Relaxed structures: Ag3In

In Ag3In, every In atom was replaced by Zn, Sn, Au or Bi. Each began in the structure of Ag3In, and the atoms and the lattice relaxed within its symmetry.

Ag3Bi (Pm-3m), relaxed in PBEsol (VASP):
{"group": "Pm-3m", "cell": {"a": 4.285}, "sites": [["Ag", "3c", 0, 0.5, 0.5], ["Bi", "1a", 0, 0, 0]]}
